Orthorhombic CdSnCu2O4 from first principles

This crystal was derived from CdSnZn2O4 (Imm2; itself made from SnO by substitution) by replacing Zn by Cu.

VASP relaxed the cell in PBEsol, with PBE PAW potentials (O, Cu, Cd, Sn_d), a 520 eV cutoff, Gaussian smearing of 0.1 eV. A copy was also relaxed with the machine-learned potential MACE-MPA-0.

Computing times, on virtual CPUs of a shared server
Method | k-points | One run
PBEsol (VASP) | 9×9×9 | 4.6 min on 12 CPUs
MACE-MPA-0 | n/a | under 1 s on 1 CPU
One run is the wall time to compute the 8-atom cell from scratch, at fixed geometry with those k-points, plus any analysis of its bands, orbitals and charges, which differs between methods.

A machine-learned potential finds that this structure, once disturbed, distorts and gains at least 91 meV per atom. The density of states is a broadened average over interpolated bands, and can be 20% or more from the value at the Fermi level itself. PBEsol often misses the gap of magnetic compounds like this one. Bulk CdSnCu2O4 was computed with parallel spins. At its relaxed geometry under PBEsol, one antiparallel start ends about 25 meV per magnetic atom lower, so the moment, gap and stability given are not the ground state's.

The crystal is orthorhombic (Imm2). Its primitive cell in JSON:
{"lattice_angstrom": [[-2.7542, 2.7278, 4.0939], [2.7542, -2.7278, 4.0939], [2.7542, 2.7278, -4.0939]], "species": ["O", "O", "O", "O", "Cu", "Cu", "Cd", "Sn"], "fractional": [[0.9958, 0.4906, 0.9856], [0.505, 0.4906, 0.4948], [0.505, 0.0102, 0.0144], [0.9958, 0.0102, 0.5052], [0.7733, 0.2733, 0.5], [0.7225, 0.7225, 0.0], [0.3822, 0.8822, 0.5], [0.1204, 0.1204, 0.0]]}

Property | PBEsol | MACE-MPA-0
Formation energy (eV/atom) | −0.737 | −0.829
Spin moment per atom (μB) | 0.08 | n/a
Volume per atom (Å³) | 15.38 | 16.70
Density of states at E_F (states/eV per atom) | 0.37 | n/a

It has no band gap in PBEsol, and the states at the Fermi level are mainly Cu d and O p. Local-orbital PBEsol in the program SIESTA has no result, as it relaxes the crystal to another structure.

At 0 K, MACE-MPA-0 finds it unstable against strain.